Ag2AlGaS4 (I-42m)

Ag2AlGaS4 was derived from Cu2InGaS4 (I-42m) by replacing Cu by Ag, then replacing In by Al.

Method
The geometry is from r2SCAN (VASP, 450 eV cutoff) under symmetry constraints. Single-point runs followed with G0W0@r2SCAN (VASP). Values from PBEsol (VASP) follow a separate relaxation.

Computing times, on virtual CPUs of a shared Intel Xeon server
Method | k-points | One run
r2SCAN (VASP) | 6×6×6 | 5.5 min on 1 CPU
PBEsol (VASP) | 6×6×6 | 78 s on 1 CPU
LAK (VASP) | 6×6×6 | 6.5 min on 1 CPU
MVS (VASP) | 6×6×6 | 4 min on 1 CPU
CAM-B3LYP (VASP) | 3×3×3 | 2.1 min on 8 CPUs
HSE06 (VASP) | 3×3×3 | 2.3 min on 16 CPUs
G0W0@r2SCAN (VASP) | 3×3×3 | 11 min on 16 CPUs
evGW0@r2SCAN (VASP) | 3×3×3 | 19 min on 16 CPUs
One run is the wall time to compute the 8-atom cell from scratch, at fixed geometry with those k-points, plus any analysis of its bands, orbitals and charges, which differs between methods. Semilocal runs correct the energies, forces and stresses of HSE06 (VASP) for a coarse k-mesh, and a single run's time leaves them out.

The G0W0@r2SCAN gap is rough, as its basis and k-mesh aren't fully converged. The formation energy's elemental references include the S8 molecule.

Properties
Property | r2SCAN | G0W0@r2SCAN | PBEsol
Band gap (eV) | 1.55 | 2.38 | 0.98
Formation energy (eV/atom) | −0.745 | n/a | −0.610
Volume per atom (Å³) | 21.26 | n/a | 20.77
Bulk modulus (GPa) | 70 | n/a | 74

In r2SCAN the gap is direct; the valence edge is mainly S p and Ag d; the conduction edge is mainly S s and Ga s. The self-consistent evGW0@r2SCAN in the program VASP gives a band gap of 2.49 eV. CAM-B3LYP typically makes a semiconductor's gap 2.5 eV too wide. The hybrid CAM-B3LYP in the program VASP disagrees on the band gap, giving 5.01 eV.

Stability
At 0 K, PBEsol finds no imaginary vibration at the zone centre.

Structure
The crystal is tetragonal (I-42m). Its primitive cell in POSCAR format:
Ag2AlGaS4
1.0
-2.6373 2.6373 6.1141
2.6373 -2.6373 6.1141
2.6373 2.6373 -6.1141
S Ag Ga Al
4 2 1 1
Direct
0.1397 0.6444 0
0.3556 0.3556 0.4953
0.6444 0.1397 0
0.8603 0.8603 0.5047
0.25 0.75 0.5
0.75 0.25 0.5
0.5 0.5 0
0 0 0